Relaxed structures: In3AlSn4

In In3AlSn4, every In atom was replaced by Hg or Tl. Each began in the structure of In3AlSn4, and the atoms and the lattice relaxed within its symmetry.

In3AlSn4 (Cmmm), relaxed in PBEsol (VASP):
{"group": "Cmmm", "cell": {"a": 4.164, "b": 4.775, "c": 20.18}, "sites": [["Al", "2d", 0, 0, 0.5], ["In", "2a", 0, 0, 0], ["In", "4k", 0, 0, 0.2586], ["Sn", "4l", 0, 0.5, 0.1291], ["Sn", "4l", 0, 0.5, 0.3913]]}

Hg3AlSn4 (Cmmm), unstable to distortion according to a learned potential, relaxed in r2SCAN (VASP) (doubtful: it relaxed to a cell whose proportions differ from the given one's by over 8%):
{"group": "Cmmm", "cell": {"a": 4.378, "b": 5.29, "c": 17.369}, "sites": [["Al", "2d", 0, 0, 0.5], ["Hg", "2a", 0, 0, 0], ["Hg", "4k", 0, 0, 0.2577], ["Sn", "4l", 0, 0.5, 0.1259], ["Sn", "4l", 0, 0.5, 0.3923]]}

Tl3AlSn4 (Cmmm), relaxed in r2SCAN (VASP):
{"group": "Cmmm", "cell": {"a": 4.771, "b": 4.935, "c": 18.76}, "sites": [["Al", "2d", 0, 0, 0.5], ["Sn", "4l", 0, 0.5, 0.1319], ["Sn", "4l", 0, 0.5, 0.4075], ["Tl", "2a", 0, 0, 0], ["Tl", "4k", 0, 0, 0.2614]]}

Hg3AlSn4 (Cmmm), held on the lattice of In3AlSn4, relaxed in PBEsol (VASP):
{"group": "Cmmm", "cell": {"a": 4.164, "b": 4.775, "c": 20.18}, "sites": [["Al", "2d", 0, 0, 0.5], ["Hg", "2a", 0, 0, 0], ["Hg", "4k", 0, 0, 0.2579], ["Sn", "4l", 0, 0.5, 0.1279], ["Sn", "4l", 0, 0.5, 0.39]]}

Hg3AlSn4 (Cmmm), held on the lattice of In3AlSn4, relaxed in r2SCAN (VASP):
{"group": "Cmmm", "cell": {"a": 4.2, "b": 4.799, "c": 20.512}, "sites": [["Al", "2d", 0, 0, 0.5], ["Hg", "2a", 0, 0, 0], ["Hg", "4k", 0, 0, 0.2591], ["Sn", "4l", 0, 0.5, 0.1256], ["Sn", "4l", 0, 0.5, 0.3959]]}
